Relaxed structures: Cu3Al5

Biaxial strain was applied to Cu3Al5 in the (001) plane. Positive strain is tensile. Indices refer to the conventional cell of the ordered crystal (Pm). The atoms and the rest of the lattice relaxed, so that the only stress is the imposed one.

Cu3Al5 (Pm), -1.2% biaxial strain in the (001) plane, relaxed in PBE (GPAW):
{"group": "Pm", "cell": {"a": 4.524, "b": 2.76, "c": 9.322, "beta": 100.32}, "sites": [["Al", "1a", 0.2849, 0, 0.7654], ["Al", "1a", 0.5131, 0, 0.509], ["Al", "1a", 0.9525, 0, 0.9906], ["Al", "1b", 0.0034, 0.5, 0.4912], ["Al", "1b", 0.2507, 0.5, 0.2436], ["Cu", "1a", 0.7486, 0, 0.2482], ["Cu", "1b", 0.4719, 0.5, 0.0075], ["Cu", "1b", 0.775, 0.5, 0.7445]]}

Cu3Al5 (Pm), -2.4% biaxial strain in the (001) plane, relaxed in PBE (GPAW):
{"group": "Pm", "cell": {"a": 4.469, "b": 2.726, "c": 9.482, "beta": 100.69}, "sites": [["Al", "1a", 0.2917, 0, 0.7668], ["Al", "1a", 0.5124, 0, 0.5116], ["Al", "1a", 0.951, 0, 0.9894], ["Al", "1b", 0.2485, 0.5, 0.2442], ["Al", "1b", 0.9995, 0.5, 0.488], ["Cu", "1a", 0.7459, 0, 0.247], ["Cu", "1b", 0.4687, 0.5, 0.0097], ["Cu", "1b", 0.7822, 0.5, 0.7432]]}

Cu3Al5 (Pm), -3.6% biaxial strain in the (001) plane, relaxed in PBE (GPAW):
{"group": "Pm", "cell": {"a": 4.415, "b": 2.693, "c": 9.754, "beta": 102.6}, "sites": [["Al", "1a", 0.338, 0, 0.7748], ["Al", "1a", 0.5187, 0, 0.5104], ["Al", "1a", 0.9298, 0, 0.981], ["Al", "1b", 0.0052, 0.5, 0.4869], ["Al", "1b", 0.2131, 0.5, 0.2394], ["Cu", "1a", 0.7185, 0, 0.255], ["Cu", "1b", 0.4525, 0.5, 0.0191], ["Cu", "1b", 0.8242, 0.5, 0.7333]]}

Cu3Al5 (Pm), -3.6% biaxial strain in the (001) plane, other dimensions held, relaxed in PBE (GPAW):
{"group": "Pm", "cell": {"a": 4.414, "b": 2.693, "c": 9.197, "beta": 99.89}, "sites": [["Al", "1a", 0.281, 0, 0.7635], ["Al", "1a", 0.5124, 0, 0.5082], ["Al", "1a", 0.9562, 0, 0.9915], ["Al", "1b", 0.0035, 0.5, 0.4921], ["Al", "1b", 0.2521, 0.5, 0.2446], ["Cu", "1a", 0.7498, 0, 0.2482], ["Cu", "1b", 0.4727, 0.5, 0.0067], ["Cu", "1b", 0.7723, 0.5, 0.7454]]}
